Relaxed structures: PtSi

Films of PtSi with (110) faces were cut to different thicknesses. Each has the bulk's composition, and bare surfaces. The in-plane lattice was held at the bulk's, and all atoms relaxed.

The (110) surface of PtSi (Pnma), 4.5 Å film, relaxed in r2SCAN:
12
Lattice="6.674 0 0 0 5.9576 0 0 0 17.1026" pbc="T T F"
Si 6.096 0.244 6.73
Pt 1.45 1.302 7.236
Pt 5.162 4.2 7.298
Si 0.714 3.497 7.607
Si 3.409 2.549 7.792
Pt 2.607 4.748 8.546
Pt 5.64 1.769 8.557
Si 4.838 5.527 9.311
Si 0.858 0.518 9.496
Pt 3.085 1.221 9.805
Pt 0.123 4.28 9.867
Si 2.151 3.223 10.373

The (110) surface of PtSi (Pnma), 4.5 Å film, relaxed in PBEsol:
12
Lattice="6.642 0 0 0 5.9255 0 0 0 17.1026" pbc="T T F"
Si 6.058 0.256 6.754
Pt 1.453 1.262 7.272
Pt 5.124 4.175 7.298
Si 0.721 3.479 7.567
Si 3.399 2.533 7.787
Pt 2.583 4.744 8.509
Pt 5.624 1.781 8.593
Si 4.808 5.496 9.315
Si 0.844 0.516 9.535
Pt 3.083 1.213 9.804
Pt 0.112 4.225 9.831
Si 2.149 3.219 10.348

The (110) surface of PtSi (Pnma), 6.1 Å film, relaxed in r2SCAN:
16
Lattice="6.674 0 0 0 5.9576 0 0 0 18.616" pbc="T T F"
Si 6.32 0.21 6.622
Pt 5.311 4.146 7.175
Pt 1.605 1.24 7.443
Si 0.832 3.449 7.631
Si 3.528 2.57 7.772
Pt 5.75 1.768 8.537
Pt 2.619 4.69 8.649
Si 4.911 5.542 9.001
Si 0.981 0.416 9.615
Pt 3.273 1.268 9.967
Pt 0.142 4.19 10.079
Si 2.364 3.388 10.844
Si 5.059 2.509 10.985
Pt 4.287 4.718 11.173
Pt 0.58 1.811 11.441
Si 6.246 5.748 11.994

The (110) surface of PtSi (Pnma), 6.1 Å film, relaxed in PBEsol:
16
Lattice="6.642 0 0 0 5.9255 0 0 0 18.616" pbc="T T F"
Si 6.289 0.212 6.636
Pt 5.27 4.119 7.171
Pt 1.606 1.21 7.455
Si 0.831 3.432 7.622
Si 3.513 2.55 7.794
Pt 5.734 1.781 8.56
Pt 2.612 4.679 8.639
Si 4.896 5.52 8.997
Si 0.967 0.405 9.619
Pt 3.251 1.247 9.977
Pt 0.129 4.144 10.056
Si 2.35 3.376 10.822
Si 5.032 2.493 10.994
Pt 4.257 4.716 11.161
Pt 0.594 1.806 11.445
Si 6.217 5.714 11.98

The (110) surface of PtSi (Pnma), 7.6 Å film, relaxed in r2SCAN:
20
Lattice="6.674 0 0 0 5.9576 0 0 0 20.1295" pbc="T T F"
Si 6.292 0.134 6.684
Pt 1.537 1.309 7.338
Pt 5.176 4.159 7.26
Si 0.736 3.48 7.615
Si 3.432 2.583 7.847
Pt 5.715 1.789 8.591
Pt 2.538 4.789 8.59
Si 4.929 5.522 9.124
Si 0.937 0.488 9.546
Pt 3.379 1.221 10.053
Pt 0.158 4.2 10.077
Si 2.599 3.467 10.584
Si 5.282 2.544 11.005
Pt 0.998 1.81 11.54
Pt 4.495 4.768 11.538
Si 0.104 5.562 12.282
Si 2.8 0.501 12.514
Pt 2 4.288 12.791
Pt 5.035 1.18 12.869
Si 3.919 3.113 13.445

The (110) surface of PtSi (Pnma), 7.6 Å film, relaxed in PBEsol:
20
Lattice="6.642 0 0 0 5.9255 0 0 0 20.1295" pbc="T T F"
Si 6.245 0.148 6.706
Pt 5.138 4.133 7.256
Pt 1.535 1.282 7.358
Si 0.738 3.47 7.6
Si 3.419 2.56 7.863
Pt 5.693 1.796 8.602
Pt 2.533 4.777 8.57
Si 4.908 5.487 9.13
Si 0.929 0.487 9.567
Pt 3.353 1.197 10.062
Pt 0.166 4.16 10.067
Si 2.59 3.45 10.563
Si 5.253 2.525 11
Pt 4.468 4.759 11.527
Pt 0.987 1.814 11.56
Si 0.101 5.523 12.266
Si 2.782 0.507 12.529
Pt 1.984 4.245 12.771
Pt 5.024 1.17 12.873
Si 3.917 3.111 13.423

The (110) surface of PtSi (Pnma), 9.1 Å film, relaxed in r2SCAN:
24
Lattice="6.674 0 0 0 5.9576 0 0 0 21.6429" pbc="T T F"
Si 6.327 0.039 6.708
Pt 1.564 1.245 7.276
Pt 5.177 4.089 7.305
Si 0.752 3.403 7.604
Si 3.424 2.534 7.871
Pt 2.515 4.754 8.612
Pt 5.747 1.755 8.661
Si 4.892 5.503 9.111
Si 0.964 0.466 9.509
Pt 3.37 1.177 10.083
Pt 0.105 4.156 10.083
Si 2.633 3.453 10.601
Si 5.222 2.504 11.041
Pt 1.076 1.802 11.56
Pt 4.486 4.78 11.56
Si 0.217 5.492 12.134
Si 2.963 0.455 12.532
Pt 5.34 1.204 13.031
Pt 2.109 4.203 12.982
Si 4.431 3.423 13.772
Si 0.429 2.555 14.039
Pt 2.678 1.868 14.338
Pt 6.292 4.713 14.367
Si 1.528 5.919 14.935

The (110) surface of PtSi (Pnma), 9.1 Å film, relaxed in PBEsol:
24
Lattice="6.642 0 0 0 5.9255 0 0 0 21.6429" pbc="T T F"
Si 6.272 0.061 6.74
Pt 1.564 1.218 7.297
Pt 5.14 4.064 7.303
Si 0.752 3.392 7.587
Si 3.412 2.511 7.89
Pt 2.514 4.739 8.59
Pt 5.72 1.758 8.668
Si 4.87 5.466 9.124
Si 0.956 0.462 9.526
Pt 3.34 1.158 10.09
Pt 0.12 4.116 10.064
Si 2.618 3.445 10.591
Si 5.2 2.481 11.052
Pt 1.056 1.81 11.579
Pt 4.478 4.768 11.553
Si 0.22 5.463 12.117
Si 2.948 0.46 12.519
Pt 2.098 4.168 12.975
Pt 5.303 1.187 13.053
Si 4.406 3.415 13.753
Si 0.423 2.533 14.056
Pt 2.678 1.862 14.34
Pt 6.254 4.708 14.346
Si 1.546 5.865 14.903
